FeNi2Pb2 (Pnma)

The starting structure is that of Ni3Sn2 (Pnma), with the Ni on one of its sites replaced by Fe, and Sn replaced by Pb.

Method
VASP relaxed the atoms and the lattice in PBE, with PBE PAW potentials (Fe_pv, Ni_pv, Pb_d), a 520 eV cutoff, Gaussian smearing of 0.1 eV and 4×5×3 k-points along the computed cell's own vectors. The spins are collinear and spin–orbit coupling is left out, so no moment has an orbital part. An atom's moment is the part within a sphere round it, so the atoms' moments needn't add up to the cell's. In a test, such moments on V to Ni lay typically 0.2 to 0.4 μB from measured ordered moments. In a test, a search of spin orders like the one below ended with antiparallel spins for three in four known antiferromagnets, and with parallel ones for seven in eight ferromagnets.

Computing times, on virtual CPUs of a shared Intel Xeon server
Method | k-points | Work | Runs | Total CPU time
PBE (VASP) | 4×5×3 | 1 cell of 20 atoms, relaxed | 6 | 7 h
A total includes any relaxation, mostly from another method's geometry, and further runs for band edges, spin states, other properties or references, whose cells and meshes can differ.

The PBE formation energy is against the pure elements, each relaxed by the same method, and has no fitted corrections. In a test on known compounds, such values lay typically 0.05 eV per atom from measured enthalpies, and over 0.18 in one case of ten.

Structure
The crystal is orthorhombic, Pnma (No. 62), with a = 7.356 Å, b = 5.337 Å, c = 8.728 Å. These and the sites are of the conventional cell, and the computed one has 20 atoms.

Element | Site | Position | Spin moment in PBE (μB)
Fe | 4c | 0.0774, 1/4, 0.6150 | 2.46
Ni | 8d | 0.2223, 0.5089, 0.3844 | 0.25
Pb | 4c | 0.0573, 3/4, 0.0982 | −0.03
Pb | 4c | 0.3888, 1/4, 0.1591 | −0.05

Results
Property | Method and value
Net spin moment of the 20-atom cell | PBE gives 11.19 μB
Formation energy | PBE gives 0.237 eV/atom
Volume | PBE gives 17.13 Å³ per atom

In PBE the state given has parallel spins, and no gap or one of under 0.1 eV. Its spins started with sizes of 3 μB on Fe and 1.5 μB on Ni. The crystal was first relaxed from a start with parallel spins, and two other patterns of signs were then tried at that geometry. The first state is the one given. The nearest other had antiparallel spins that cancel, and lay 12 meV per atom of Fe above it. An order that wasn't tried may lie lower. The relaxation kept the symmetry of the atoms and their starting spins. Any distortions of under 0.02 Å were then averaged out.

As the formation energy is positive, the crystal is unstable against its elements in this method.